Monoclinic Ba2CaGa2P4 from first principles

Ba2CaGa2P4 was modelled from Ba2CaAl2P4 (C2/m) by replacing Al by Ga.

We optimised the atoms and lattice with plane-wave HSE06 in VASP, keeping the symmetry. We then ran TPSS (VASP) on the result. For comparison we relaxed it with r2SCAN (VASP) and the machine-learned potential PET-OMat-S+D3(BJ).

Computing times, on virtual CPUs of a shared Intel Xeon server
Method | k-points | One run
HSE06 (VASP) | 4×2×4 | 6.9 min on 16 CPUs
r2SCAN (VASP) | 7×4×7 | 5 min on 4 CPUs
TPSS (VASP) | 7×4×7 | 17 min on 2 CPUs
TASK (VASP) | 7×4×7 | 38 min on 2 CPUs
SCAN0 (VASP) | 4×2×4 | 6.3 min on 16 CPUs
PET-OMat-S+D3(BJ) | n/a | under 1 s on 1 CPU
One run is the wall time to compute the 9-atom cell from scratch, at fixed geometry with those k-points, plus any analysis of its bands, orbitals and charges, which differs between methods. Semilocal runs correct the energies, forces and stresses of HSE06 (VASP) for a coarse k-mesh, and a single run's time leaves them out.

The formation energy's elemental references include orthorhombic P. The HSE06 k-mesh is coarse, which can put its gap about 0.05 eV off.

The crystal is monoclinic (C2/m). Its primitive cell in extended XYZ format, in Å:
9
Lattice="0 4.0318 0 -2.5636 0 7.1321 7.8379 -2.0159 -0.0121" pbc="T T T"
Ga 5.153 0 0.15
Ga 0.121 2.016 6.97
P 2.865 0 1.252
P 2.409 2.016 5.868
P 6.795 0 1.779
P -1.521 2.016 5.341
Ca 0 0 0
Ba 0.541 0 3.913
Ba 4.734 2.016 3.207

Band gap (eV): HSE06 gives 0.92, r2SCAN gives 0.51, TPSS gives 0.31
Formation energy (eV/atom): HSE06 gives −0.974, r2SCAN gives −1.035, PET-OMat-S+D3(BJ) gives −0.894
Volume per atom (Å³): HSE06 gives 25.03, r2SCAN gives 25.11, PET-OMat-S+D3(BJ) gives 24.35
Bulk modulus (GPa): PET-OMat-S+D3(BJ) gives 49
Harmonic-mean electron mass (m_e): r2SCAN gives 0.321

In HSE06 the gap is nearly direct. SCAN0 typically makes a semiconductor's gap 0.7 eV too wide. The hybrid SCAN0 in the program VASP disagrees on the band gap, giving 1.74 eV.

At 0 K, PET-OMat-S+D3(BJ) finds no imaginary vibration in a supercell of 18 atoms.